Crystal record: PbSi2Ge2C5 (R3m)

This crystal was built from PbSi4C5 (R3m; itself made from SiC by substitution) by replacing 50% of the Si by Ge in an ordered pattern.

How was it computed?
We optimised the atoms and lattice with plane-wave PBEsol, keeping the symmetry. We then ran the hybrid HSE06 on the result. For comparison we relaxed it with the machine-learned potential PET-OMat-S.

Computing times, on virtual CPUs of a shared Intel Xeon (Granite Rapids) server
Method | k-points | One run
PBEsol | 12×12×12 | 3 min on 2 CPUs
r2SCAN+rVV10 | 12×12×12 | 5.2 min on 1 CPU
HSE06 | 7×7×7 | 4.8 min on 4 CPUs
PET-OMat-S | n/a | under 1 s on 1 CPU
One run is the wall time to compute the 10-atom cell from scratch, at fixed geometry with those k-points, plus any analysis of its bands, orbitals and charges, which differs between methods.

The HSE06 k-mesh misses a band edge, which was reached by a step of 0.21 eV along the PBEsol bands. Spin-orbit coupling is left out of the properties listed below, though the crystal holds Pb. The formation energy's elemental references include diamond-cubic C.

What does the calculation predict?
Property | PBEsol | HSE06 | PET-OMat-S
Band gap (eV) | 0.10 | 0.87 | n/a
Formation energy (eV/atom) | 0.479 | n/a | 0.484
Volume per atom (Å³) | 12.38 | n/a | 12.68
Bulk modulus (GPa) | n/a | n/a | 152

The tight-binding model GFN1-xTB disagrees on the band gap, giving 1.74 eV.

What is known of its stability?
At 0 K, PET-OMat-S finds no imaginary vibration at the zone centre. In PBEsol it is unstable against its elements.

Where are the atoms?
The crystal is trigonal (R3m). Its primitive cell in POSCAR format:
PbSi2Ge2C5
1.0
1.6297 0.9409 13.4574
-1.6297 0.9409 13.4574
0 -1.8818 13.4574
C Si Ge Pb
5 2 2 1
Direct
0.9945 0.9945 0.9945
0.5999 0.5999 0.5999
0.2052 0.2052 0.2052
0.8067 0.8067 0.8067
0.392 0.392 0.392
0.948 0.948 0.948
0.5531 0.5531 0.5531
0.1559 0.1559 0.1559
0.3443 0.3443 0.3443
0.7504 0.7504 0.7504